Relaxed structures: SnSe

The amount of Al in strained SnSe was varied, by putting it in place of one Sn atom in cells of 32, 16 and 8 atoms. In each cell the atoms and the lattice normal to the strained plane relaxed.

SnSe (I4/mmm), under +0.75% of biaxial strain in the (001) plane, relaxed in rev-vdW-DF2 (VASP):
{"group": "I4/mmm", "cell": {"a": 4.293, "c": 6.02}, "sites": [["Se", "2a", 0, 0, 0], ["Sn", "2b", 0, 0, 0.5]]}

Al substituting for Sn in SnSe (I4/mmm), under +0.75% of biaxial strain in the (001) plane, 6.25% Al, relaxed in rev-vdW-DF2 (VASP):
32
Lattice="0 8.5859 -5.9952 -8.5859 0 5.9952 8.5859 0 5.9952" pbc="T T T"
Se 0 8.519 -2.667
Sn -0.004 4.328 -0.132
Se -2.201 6.362 -0.132
Se 2.203 6.365 -0.132
Sn -4.295 8.579 -0.132
Sn 4.288 8.577 -0.132
Se 0 8.519 2.403
Sn -2.158 6.475 2.83
Sn 2.159 6.474 2.83
Sn -2.136 2.182 2.865
Sn 2.137 2.183 2.865
Se -4.293 4.239 2.866
Se 0.001 4.231 2.866
Se 4.293 4.239 2.866
Sn -6.427 6.474 2.901
Sn 6.428 6.475 2.902
Se -4.292 8.523 2.865
Se 4.293 8.523 2.866
Al -0.001 0.475 5.863
Se -1.992 1.998 5.863
Se 1.992 1.996 5.863
Se -6.496 2.058 5.863
Se 6.5 2.059 5.863
Sn -4.311 4.412 5.863
Sn -0.002 4.368 5.863
Sn 4.311 4.412 5.863
Se -2.189 6.399 5.863
Se 2.192 6.399 5.863
Sn -2.136 2.182 8.861
Sn 2.137 2.183 8.862
Se 0.001 4.231 8.861
Sn 0 0.102 11.858

Al substituting for Sn in SnSe (I4/mmm), under +0.75% of biaxial strain in the (001) plane, 12.5% Al, relaxed in rev-vdW-DF2 (VASP):
16
Lattice="4.2929 -4.2929 5.9471 -4.2929 4.2929 5.9471 -4.2929 -4.2929 -5.9471" pbc="T T T"
Se -4.232 -4.289 -2.62
Se -2.046 -6.538 -0.111
Se -2.046 -2.041 -0.111
Se -4.232 -4.289 2.399
Sn -2.201 -2.145 2.832
Se 0.063 -4.289 2.864
Se -4.23 0.004 2.862
Sn 0.023 -4.289 5.836
Sn 4.164 -4.289 5.836
Se -2.015 -2.005 5.836
Sn -4.332 0.004 5.836
Al -0.541 0.004 5.836
Se -2.015 2.012 5.836
Sn -2.201 -2.145 8.841
Sn 2.092 -2.141 8.779
Sn -2.201 2.152 8.841

Al substituting for Sn in SnSe (I4/mmm), under +0.75% of biaxial strain in the (001) plane, 25% Al, relaxed in rev-vdW-DF2 (VASP):
8
Lattice="4.2929 4.2929 0 4.2929 -4.2929 0 4.2929 0 -5.7326" pbc="T T T"
Se 8.864 0.272 -3.701
Sn 6.849 2.652 -3.226
Sn 6.849 -1.641 -2.772
Se 4.571 0.272 -2.297
Se 5.664 -2.714 -0.133
Se 2.11 -1.973 -0.133
Al 4.195 -0.753 -0.133
Sn 4.012 3.771 -0.133
